Mn2Al2PbGe (P4mm)

The starting structure is that of MnAlGe (P4/nmm), with 1/2 of the Ge replaced by Pb in one ordered arrangement.

Method
Structure relaxed by LDA in the program Quantum ESPRESSO. Also run on that structure: LAK (VASP) and PBE+rVV10L (VASP). Relaxed separately: the machine-learned potential MACE-MPA-0.

Computing times, on virtual CPUs of a shared server
Method | k-points | One run
LDA (Quantum ESPRESSO) | 9×9×6 | 63 s on 8 CPUs
PBE+rVV10L (VASP) | 9×9×6 | not given
LAK (VASP) | 9×9×6 | not given
MACE-MPA-0 | n/a | under 1 s on 1 CPU
One run is the wall time to compute the 6-atom cell from scratch, at fixed geometry with those k-points, plus any analysis of its bands, orbitals and charges, which differs between methods.

The density of states is a broadened average over interpolated bands, and can be 20% or more from the value at the Fermi level itself. The formation energy's elemental references include antiferromagnetic fcc Mn. Bulk Mn2Al2PbGe was computed with parallel spins. At its relaxed geometry under LDA, the lower of two antiparallel starts ends within 15 meV per magnetic atom, so the true order is left open.

Structure
The crystal is tetragonal (P4mm). Its primitive cell in JSON:
{"lattice_angstrom": [[3.9759, 0.0, 0.0], [0.0, 3.9759, 0.0], [0.0, 0.0, 5.941]], "species": ["Al", "Al", "Mn", "Mn", "Ge", "Pb"], "fractional": [[0.0, 0.0, 0.7362], [0.5, 0.5, 0.2575], [0.5, 0.0, 0.0133], [0.0, 0.5, 0.0133], [0.0, 0.0, 0.2796], [0.5, 0.5, 0.7002]]}

Properties
Property | Method and value
Formation energy (eV/atom) | LDA gives 0.049, MACE-MPA-0 gives 0.009
Bulk modulus (GPa) | MACE-MPA-0 gives 74
Density of states within 0.4 eV of E_F (states/eV per atom) | LDA gives 0.65, LAK gives 0.43, PBE+rVV10L gives 0.54

Stability
At 0 K, MACE-MPA-0 finds no imaginary vibration in a supercell of 48 atoms. In LDA it is unstable against its elements.